Computed properties of BaPd2InAl (P4/nmm)

The starting structure is a calculated one from the Open Quantum Materials Database.

The geometry is from r2SCAN (our DFT code, 500 eV cutoff) under symmetry constraints. Values from PBEsol (our DFT code) and the machine-learned potential PET-OMAD-S follow a separate relaxation.

Computing times, on virtual CPUs of a shared AMD EPYC server
Method | k-points | One run
r2SCAN (our DFT code) | 7×7×3 | 58 s on 1 CPU
r2SCAN (VASP) | 7×7×3 | not given
PBEsol (our DFT code) | 7×7×3 | 29 s on 1 CPU
mBEEF (VASP) | 7×7×3 | not given
r2SCAN+rVV10 (our DFT code) | 7×7×3 | 29 s on 1 CPU
HSE06 (our DFT code) | 7×7×3 | 65 s on 6 CPUs
PET-OMAD-S | n/a | under 1 s on 1 CPU
One run is the wall time to compute the 10-atom cell from scratch, at fixed geometry with those k-points, plus any analysis of its bands, orbitals and charges, which differs between methods.

The density of states is a broadened average over interpolated bands, and can be 20% or more from the value at the Fermi level itself.

The crystal is tetragonal (P4/nmm). Its primitive cell in JSON:
{"lattice_angstrom": [[4.6187, 0.0, 0.0], [0.0, 4.6187, 0.0], [0.0, 0.0, 10.7069]], "species": ["Al", "Al", "Pd", "Pd", "Pd", "Pd", "In", "In", "Ba", "Ba"], "fractional": [[0.5, 0.0, 0.8963], [0.0, 0.5, 0.1037], [0.0, 0.0, 0.0], [0.5, 0.5, 0.0], [0.5, 0.0, 0.6506], [0.0, 0.5, 0.3494], [0.0, 0.0, 0.5], [0.5, 0.5, 0.5], [0.5, 0.0, 0.2372], [0.0, 0.5, 0.7628]]}

At 0 K, PBEsol finds no imaginary vibration at the zone centre.

Property | r2SCAN | PBEsol | PET-OMAD-S
Formation energy (eV/atom) | −0.707 | −0.655 | −0.643
Volume per atom (Å³) | 22.84 | 22.12 | 22.14
Bulk modulus (GPa) | n/a | 75 | 73
Density of states at E_F (states/eV per atom) | 0.58 | 0.60 | n/a
Shear modulus (GPa) | n/a | 18 | 18
Debye temperature from elasticity (K) | n/a | 187 | 187
Highest phonon at Γ (cm⁻¹) | n/a | 269 | 263

It has no band gap in r2SCAN. It has none in HSE06 either. With 10×10×4 k-points in place of 7×7×3, r2SCAN gives a density of states at E_F of 0.51 states/eV per atom.